Relaxed structures: Ba3Nb2O8

In Ba3Nb2O8, a fraction x of the Nb atoms was replaced by Ta. Every composition used one cell of 13 atoms with 2 of these sites, and the atoms and the lattice relaxed.

Ba3TaNbO8 (R3m), relaxed in r2SCAN:
{"group": "R3m", "cell": {"a": 6.068, "c": 21.353}, "sites": [["Ba", "3a", 0, 0, 0.1992], ["Ba", "3a", 0, 0, 0.8009], ["Ba", "3a", 0, 0, 0], ["Nb", "3a", 0, 0, 0.5945], ["O", "3a", 0, 0, 0.3194], ["O", "3a", 0, 0, 0.6805], ["O", "9b", 0.001, 0.5005, 0.2322], ["O", "9b", 0.167, 0.3341, 0.1011], ["Ta", "3a", 0, 0, 0.4056]]}

Ba3TaNbO8 (R3m), relaxed in PBEsol:
{"group": "R3m", "cell": {"a": 6.018, "c": 21.166}, "sites": [["Ba", "3a", 0, 0, 0.0001], ["Ba", "3a", 0, 0, 0.1988], ["Ba", "3a", 0, 0, 0.8011], ["Nb", "3a", 0, 0, 0.4056], ["O", "3a", 0, 0, 0.3189], ["O", "3a", 0, 0, 0.6813], ["O", "9b", 0.0016, 0.5008, 0.768], ["O", "9b", 0.1678, 0.3357, 0.5653], ["Ta", "3a", 0, 0, 0.5944]]}

Ba3TaNbO8 (R3m), relaxed in r2SCAN+D3(BJ)-ATM:
{"group": "R3m", "cell": {"a": 6.04, "c": 21.335}, "sites": [["Ba", "3a", 0, 0, 0.1992], ["Ba", "3a", 0, 0, 0.8009], ["Ba", "3a", 0, 0, 0], ["Nb", "3a", 0, 0, 0.5945], ["O", "3a", 0, 0, 0.3193], ["O", "3a", 0, 0, 0.6806], ["O", "9b", 0, 0.5, 0.2321], ["O", "9b", 0.0002, 0.5001, 0.7679], ["Ta", "3a", 0, 0, 0.4055]]}

Ba3Ta2O8 (R-3m), relaxed in r2SCAN+D3(BJ)-ATM:
{"group": "R-3m", "cell": {"a": 6.046, "c": 21.326}, "sites": [["Ba", "3a", 0, 0, 0], ["Ba", "6c", 0, 0, 0.199], ["O", "6c", 0, 0, 0.3192], ["O", "18h", 0.0001, 0.5, 0.2321], ["Ta", "6c", 0, 0, 0.4055]]}
